Relaxed structures: GeSiO4

Films of GeSiO4 with (010) faces were cut to different thicknesses. Each has the bulk's composition, and bare surfaces. Indices refer to the conventional cell of the ordered crystal (Pc). The in-plane lattice was held at the bulk's, and all atoms relaxed.

GeSiO4 (Pc), relaxed in r2SCAN (VASP):
{"group": "Pc", "cell": {"a": 5.106, "b": 7.051, "c": 5.141, "beta": 92.78}, "sites": [["Ge", "2a", 0.0009, 0.3719, 0.5197], ["O", "2a", 0.0664, 0.4198, 0.8499], ["O", "2a", 0.1936, 0.1802, 0.437], ["O", "2a", 0.5638, 0.0371, 0.7675], ["O", "2a", 0.6756, 0.3111, 0.4455], ["Si", "2a", 0.4997, 0.1221, 0.4803]]}

GeSiO4 (Pc), relaxed in PBEsol (VASP):
{"group": "Pc", "cell": {"a": 5.115, "b": 7.083, "c": 5.153, "beta": 92.6}, "sites": [["Ge", "2a", 0.0009, 0.3724, 0.5183], ["O", "2a", 0.0674, 0.4198, 0.8487], ["O", "2a", 0.1925, 0.1799, 0.4363], ["O", "2a", 0.5642, 0.0384, 0.77], ["O", "2a", 0.6752, 0.312, 0.445], ["Si", "2a", 0.4997, 0.1224, 0.4816]]}

The (010) surface of GeSiO4 (Pc), 7.1 Å film, relaxed in r2SCAN (VASP):
12
Lattice="5.1413 -0.0079 0 -0.2403 5.0998 0 0 0 18.9453" pbc="T T F"
O 1.838 0.459 6.319
Ge 0.266 5.056 7.11
O 4.714 3.462 7.268
O 4.662 0.941 8.165
Si 4.775 2.506 8.581
O 1.018 2.847 9.337
O 3.588 2.843 9.608
Si 2.205 2.51 10.364
O 2.091 0.945 10.78
O 2.144 3.466 11.677
Ge 2.837 5.053 11.836
O 4.409 0.455 12.627

The (010) surface of GeSiO4 (Pc), 7.1 Å film, relaxed in PBEsol (VASP):
12
Lattice="5.1525 0.0002 0 -0.2328 5.1092 0 0 0 18.9453" pbc="T T F"
O 1.736 0.453 6.165
Ge 0.237 5.069 7.061
O 4.693 3.484 7.275
O 4.68 0.952 8.168
Si 4.847 2.523 8.586
O 1.143 2.847 9.242
O 3.719 2.847 9.703
Si 2.27 2.523 10.359
O 2.104 0.952 10.778
O 2.117 3.484 11.67
Ge 2.813 5.069 11.885
O 4.313 0.453 12.78

The (010) surface of GeSiO4 (Pc), 14.2 Å film, relaxed in r2SCAN (VASP):
24
Lattice="5.1413 -0.0079 0 -0.2403 5.0998 0 0 0 26.0277" pbc="T T F"
O 1.83 0.457 6.252
Ge 0.279 5.081 7.091
O 4.714 3.497 7.3
O 4.715 0.975 8.172
Si 4.861 2.533 8.598
O 1.163 2.863 9.252
O 3.735 2.845 9.708
Si 2.294 2.522 10.345
O 2.152 0.958 10.753
O 2.103 3.417 11.686
Ge 2.39 5.08 12.108
O 4.311 0.315 12.452
O 1.74 0.319 13.576
Ge -0.181 5.084 13.92
O 4.674 3.413 14.342
O 4.722 0.954 15.275
Si 4.865 2.519 15.683
O 1.165 2.849 16.32
O 3.733 2.859 16.775
Si 2.29 2.537 17.43
O 2.145 0.979 17.856
O 2.143 3.501 18.727
Ge 2.85 5.077 18.936
O 4.401 0.453 19.776

The (010) surface of GeSiO4 (Pc), 14.2 Å film, relaxed in PBEsol (VASP):
24
Lattice="5.1525 0.0002 0 -0.2328 5.1092 0 0 0 26.0277" pbc="T T F"
O 1.774 0.457 6.136
Ge 0.276 5.09 7.043
O 4.719 3.513 7.275
O 4.733 0.98 8.152
Si 4.895 2.547 8.579
O 1.204 2.875 9.212
O 3.781 2.854 9.717
Si 2.321 2.532 10.334
O 2.156 0.96 10.741
O 2.108 3.426 11.683
Ge 2.393 5.094 12.107
O 4.31 0.329 12.45
O 1.734 0.328 13.577
Ge -0.183 5.094 13.921
O 4.684 3.426 14.345
O 4.732 0.96 15.287
Si 4.897 2.532 15.693
O 1.205 2.853 16.311
O 3.78 2.876 16.815
Si 2.319 2.547 17.449
O 2.157 0.98 17.876
O 2.143 3.513 18.752
Ge 2.852 5.09 18.985
O 4.35 0.457 19.892

The (010) surface of GeSiO4 (Pc), 21.2 Å film, relaxed in r2SCAN (VASP):
36
Lattice="5.1413 -0.0079 0 -0.2403 5.0998 0 0 0 33.11" pbc="T T F"
O 1.829 0.463 6.22
Ge 0.287 5.088 7.073
O 4.729 3.505 7.296
O 4.732 0.982 8.161
Si 4.877 2.539 8.593
O 1.179 2.866 9.249
O 3.751 2.848 9.704
Si 2.31 2.527 10.343
O 2.167 0.964 10.754
O 2.12 3.422 11.683
Ge 2.402 5.085 12.11
O 4.322 0.322 12.456
O 1.752 0.32 13.578
Ge -0.17 5.094 13.924
O 4.674 3.429 14.36
O 4.748 0.97 15.279
Si 4.896 2.53 15.692
O 1.215 2.86 16.295
O 3.786 2.856 16.815
Si 2.325 2.534 17.418
O 2.177 0.974 17.831
O 2.104 3.433 18.75
Ge 2.401 5.09 19.186
O 4.323 0.316 19.532
O 1.752 0.326 20.654
Ge -0.169 5.089 21
O 4.69 3.418 21.427
O 4.738 0.96 22.356
Si 4.881 2.523 22.767
O 1.181 2.852 23.406
O 3.75 2.862 23.861
Si 2.306 2.543 24.517
O 2.161 0.986 24.949
O 2.158 3.508 25.814
Ge 2.858 5.084 26.037
O 4.4 0.459 26.89

The (010) surface of GeSiO4 (Pc), 21.2 Å film, relaxed in PBEsol (VASP):
36
Lattice="5.1525 0.0002 0 -0.2328 5.1092 0 0 0 33.11" pbc="T T F"
O 1.789 0.464 6.111
Ge 0.29 5.097 7.017
O 4.736 3.518 7.25
O 4.746 0.986 8.126
Si 4.908 2.552 8.554
O 1.216 2.878 9.192
O 3.793 2.858 9.69
Si 2.335 2.536 10.312
O 2.172 0.964 10.719
O 2.126 3.43 11.66
Ge 2.409 5.098 12.086
O 4.325 0.335 12.431
O 1.749 0.329 13.556
Ge -0.169 5.106 13.904
O 4.686 3.444 14.342
O 4.755 0.977 15.268
Si 4.912 2.545 15.684
O 1.228 2.87 16.289
O 3.804 2.87 16.821
Si 2.336 2.545 17.426
O 2.179 0.977 17.842
O 2.11 3.444 18.768
Ge 2.407 5.106 19.206
O 4.326 0.33 19.554
O 1.749 0.334 20.679
Ge -0.167 5.098 21.024
O 4.702 3.43 21.45
O 4.748 0.964 22.391
Si 4.911 2.536 22.798
O 1.217 2.858 23.42
O 3.792 2.878 23.918
Si 2.332 2.552 24.556
O 2.169 0.985 24.984
O 2.16 3.518 25.86
Ge 2.866 5.097 26.093
O 4.365 0.465 26.999
